Relaxed structures: GeSi2C2Sn

Biaxial strain was applied to GeSi2C2Sn in the (010) plane. Positive strain is tensile. Indices refer to the conventional cell of the ordered crystal (Imm2). The atoms and the rest of the lattice relaxed, so that the only stress is the imposed one.

GeSi2C2Sn (Imm2), relaxed in r2SCAN (VASP):
{"group": "Imm2", "cell": {"a": 3.114, "b": 11.478, "c": 4.973}, "sites": [["C", "4d", 0, 0.1997, 0.9867], ["Ge", "2b", 0, 0.5, 0.092], ["Si", "4d", 0, 0.3013, 0.277], ["Sn", "2a", 0, 0, 0.1304]]}

GeSi2C2Sn (Imm2), relaxed in LDA (SIESTA):
{"group": "Imm2", "cell": {"a": 3.103, "b": 11.371, "c": 4.971}, "sites": [["C", "4d", 0, 0.1987, 0.9879], ["Ge", "2b", 0, 0.5, 0.0891], ["Si", "4d", 0, 0.3016, 0.2774], ["Sn", "2a", 0, 0, 0.1303]]}

GeSi2C2Sn (Imm2), -0.75% biaxial strain in the (010) plane, relaxed in r2SCAN (VASP):
{"group": "Imm2", "cell": {"a": 3.09, "b": 11.54, "c": 4.936}, "sites": [["C", "4d", 0, 0.1991, 0.0124], ["Ge", "2b", 0, 0.5, 0.9065], ["Si", "4d", 0, 0.3013, 0.7237], ["Sn", "2a", 0, 0, 0.8713]]}

GeSi2C2Sn (Imm2), -0.75% biaxial strain in the (010) plane, relaxed in PBEsol (GPAW):
{"group": "Imm2", "cell": {"a": 3.087, "b": 11.501, "c": 4.946}, "sites": [["C", "4d", 0, 0.1977, 0.9901], ["Ge", "2b", 0, 0.5, 0.0899], ["Si", "4d", 0, 0.3015, 0.2773], ["Sn", "2a", 0, 0, 0.1253]]}

GeSi2C2Sn (Imm2), -0.75% biaxial strain in the (010) plane, relaxed in LDA (SIESTA):
{"group": "Imm2", "cell": {"a": 3.079, "b": 11.437, "c": 4.934}, "sites": [["C", "4d", 0, 0.198, 0.9889], ["Ge", "2b", 0, 0.5, 0.0908], ["Si", "4d", 0, 0.3017, 0.2764], ["Sn", "2a", 0, 0, 0.1287]]}

GeSi2C2Sn (Imm2), +0.75% biaxial strain in the (010) plane, relaxed in r2SCAN (VASP):
{"group": "Imm2", "cell": {"a": 3.137, "b": 11.408, "c": 5.011}, "sites": [["C", "4d", 0, 0.2002, 0.0139], ["Ge", "2b", 0, 0.5, 0.91], ["Si", "4d", 0, 0.3014, 0.7222], ["Sn", "2a", 0, 0, 0.8677]]}

GeSi2C2Sn (Imm2), +0.75% biaxial strain in the (010) plane, relaxed in PBEsol (GPAW):
{"group": "Imm2", "cell": {"a": 3.134, "b": 11.366, "c": 5.021}, "sites": [["C", "4d", 0, 0.199, 0.9884], ["Ge", "2b", 0, 0.5, 0.0865], ["Si", "4d", 0, 0.3014, 0.2793], ["Sn", "2a", 0, 0, 0.1282]]}

GeSi2C2Sn (Imm2), +0.75% biaxial strain in the (010) plane, relaxed in LDA (SIESTA):
{"group": "Imm2", "cell": {"a": 3.125, "b": 11.304, "c": 5.008}, "sites": [["C", "4d", 0, 0.1993, 0.9871], ["Ge", "2b", 0, 0.5, 0.0872], ["Si", "4d", 0, 0.3015, 0.2783], ["Sn", "2a", 0, 0, 0.1319]]}

GeSi2C2Sn (Imm2), +1.5% biaxial strain in the (010) plane, relaxed in r2SCAN (VASP):
{"group": "Imm2", "cell": {"a": 3.16, "b": 11.332, "c": 5.048}, "sites": [["C", "4d", 0, 0.2005, 0.0145], ["Ge", "2b", 0, 0.5, 0.9124], ["Si", "4d", 0, 0.3016, 0.7216], ["Sn", "2a", 0, 0, 0.8655]]}

GeSi2C2Sn (Imm2), +1.5% biaxial strain in the (010) plane, relaxed in PBEsol (GPAW):
{"group": "Imm2", "cell": {"a": 3.157, "b": 11.297, "c": 5.058}, "sites": [["C", "4d", 0, 0.1996, 0.9876], ["Ge", "2b", 0, 0.5, 0.0847], ["Si", "4d", 0, 0.3013, 0.2801], ["Sn", "2a", 0, 0, 0.1299]]}

GeSi2C2Sn (Imm2), +1.5% biaxial strain in the (010) plane, relaxed in LDA (SIESTA):
{"group": "Imm2", "cell": {"a": 3.149, "b": 11.237, "c": 5.046}, "sites": [["C", "4d", 0, 0.1998, 0.0136], ["Ge", "2b", 0, 0.5, 0.9148], ["Si", "4d", 0, 0.3015, 0.7208], ["Sn", "2a", 0, 0, 0.8664]]}

GeSi2C2Sn (Imm2), +1.5% biaxial strain in the (010) plane, other dimensions held, relaxed in r2SCAN (VASP):
{"group": "Imm2", "cell": {"a": 3.16, "b": 11.478, "c": 5.048}, "sites": [["C", "4d", 0, 0.2014, 0.0153], ["Ge", "2b", 0, 0.5, 0.9082], ["Si", "4d", 0, 0.3008, 0.7219], ["Sn", "2a", 0, 0, 0.8675]]}

GeSi2C2Sn (Imm2), +1.5% biaxial strain in the (010) plane, other dimensions held, relaxed in PBEsol (GPAW):
{"group": "Imm2", "cell": {"a": 3.157, "b": 11.436, "c": 5.058}, "sites": [["C", "4d", 0, 0.2004, 0.9869], ["Ge", "2b", 0, 0.5, 0.0885], ["Si", "4d", 0, 0.3007, 0.2797], ["Sn", "2a", 0, 0, 0.1283]]}

GeSi2C2Sn (Imm2), +1.5% biaxial strain in the (010) plane, other dimensions held, relaxed in LDA (SIESTA):
{"group": "Imm2", "cell": {"a": 3.149, "b": 11.373, "c": 5.046}, "sites": [["C", "4d", 0, 0.2005, 0.0142], ["Ge", "2b", 0, 0.5, 0.9113], ["Si", "4d", 0, 0.3009, 0.7212], ["Sn", "2a", 0, 0, 0.8678]]}
